La5Al (Cmmm)

This crystal was derived from La5Ga (Cmmm) by replacing Ga by Al.

Method
The geometry is from r2SCAN (our DFT code, 500 eV cutoff) under symmetry constraints. Values from PBEsol (our DFT code) follow a separate relaxation.

Computing times, on virtual CPUs of a shared AMD EPYC server
Method | k-points | One run
r2SCAN (our DFT code) | 8×8×7 | 89 s on 1 CPU
PBEsol (our DFT code) | 8×8×7 | 53 s on 1 CPU
TM (VASP) | 8×8×7 | not given
HSE06 (our DFT code) | 7×7×6 | 49 s on 6 CPUs
One run is the wall time to compute the 6-atom cell from scratch, at fixed geometry with those k-points, plus any analysis of its bands, orbitals and charges, which differs between methods.

The plasma energy is the unscreened one, from the bands' slopes on the Fermi surface, which was sampled on a fine grid of its own, and not on the k-mesh. It is not the plasmon's energy, which is shifted by transitions between bands. Among metals that have been measured, Drude fits to optical data mostly come within 10% of such values for simple and noble metals. They are up to about 40% lower for transition metals and their compounds, and lower still for strongly correlated ones. The mean over directions is a root mean square. The product ρλ of resistivity and mean free path follows from the Fermi surface alone, which was sampled on a fine grid of its own, and not on the k-mesh. It assumes one mean free path λ for all electrons, and gives neither ρ nor λ by itself. The smaller it is, the less resistivity a thin film's or wire's surfaces add. As a guide to real films it is rough: among metals that have been measured, fits to resistivity against thickness match it for some, and are larger for most, at times tenfold. The mean over directions is a harmonic one.

Structure
data_La5Al
_symmetry_space_group_name_H-M 'Cmmm'
_symmetry_Int_Tables_number 65
_cell_length_a 4.996
_cell_length_b 15.992
_cell_length_c 4.952
_cell_angle_alpha 90
_cell_angle_beta 90
_cell_angle_gamma 90
loop_
_atom_site_label
_atom_site_fract_x
_atom_site_fract_y
_atom_site_fract_z
Al1 0 0.5 0.5
La1 0 0 0
La2 0 0.3487 0
La3 0 0.1654 0.5

Properties
Property | r2SCAN | PBEsol
Formation energy (eV/atom) | −0.117 | −0.103
Volume per atom (Å³) | 32.97 | 30.37
Drude plasma energy (mean over directions), in eV | 3.43 | 3.50
Resistivity times mean free path, ρλ (mean over directions), in 10⁻¹⁶ Ω m² | 16.1 | 15.6

It has no band gap in r2SCAN, and the states at the Fermi level are mainly La d. It has none in HSE06 either.

Stability
At 0 K, PBEsol finds no imaginary vibration in a supercell of 162 atoms.